Relaxed structures: Zr2VN3

Films of Zr2VN3 with (10-10) faces were cut to different thicknesses. Each has the bulk's composition, and bare surfaces. Indices refer to the conventional cell of the ordered crystal (P-3m1). On the cubic axes of the simpler crystal in which V and Zr aren't told apart, (10-10) is of the type {211}. The in-plane lattice was held at the bulk's, and all atoms relaxed.

The (10-10) surface of Zr2VN3 (P-3m1), 5.4 Å film, relaxed in PBEsol (VASP) (doubtful):
12
Lattice="3.1374 0 0 0 7.5208 0 0 0 17.5241" pbc="T T F"
Zr 0 1.567 6.678
N 0 4.371 6.672
N 1.569 0.182 7.355
V 1.569 3.872 7.516
Zr 0 6.272 8.051
N 0 2.535 8.456
N 1.569 4.986 9.068
Zr 1.569 1.249 9.473
V 0 3.649 10.008
N 0 7.338 10.169
Zr 1.569 5.954 10.846
N 1.569 3.15 10.852

The (10-10) surface of Zr2VN3 (P-3m1), 8.1 Å film, relaxed in PBEsol (VASP) (doubtful):
18
Lattice="3.1374 0 0 0 7.5208 0 0 0 20.2386" pbc="T T F"
Zr 0 1.598 6.628
N 0 4.427 6.722
N 1.569 0.174 7.273
V 1.569 3.903 7.558
Zr 0 6.273 8.076
N 0 2.598 8.434
N 1.569 4.955 9.171
Zr 1.569 1.328 9.324
N 0 0 10.119
V 0 3.76 10.119
Zr 1.569 6.192 10.914
N 1.569 2.565 11.068
N 0 4.922 11.805
Zr 0 1.248 12.163
V 1.569 3.618 12.681
N 1.569 7.347 12.965
N 0 3.093 13.517
Zr 0 5.923 13.611

The (10-10) surface of Zr2VN3 (P-3m1), 10.9 Å film, relaxed in PBEsol (VASP) (doubtful):
24
Lattice="3.1374 0 0 0 7.5208 0 0 0 22.953" pbc="T T F"
Zr 0 1.542 6.624
N 0 4.445 6.756
N 1.569 0.138 7.247
V 1.569 3.903 7.59
Zr 0 6.278 8.094
N 0 2.583 8.403
N 1.569 4.953 9.201
Zr 1.569 1.303 9.262
V 0 3.652 10.083
N 0 7.478 10.085
N 1.569 2.674 11.041
Zr 1.569 6.127 10.982
N 0 4.847 11.912
Zr 0 1.394 11.971
N 1.569 0.042 12.868
V 1.569 3.869 12.87
Zr 0 6.218 13.691
N 0 2.567 13.752
N 1.569 4.938 14.55
Zr 1.569 1.243 14.859
V 0 3.618 15.363
N 0 7.383 15.706
N 1.569 3.076 16.197
Zr 1.569 5.979 16.329
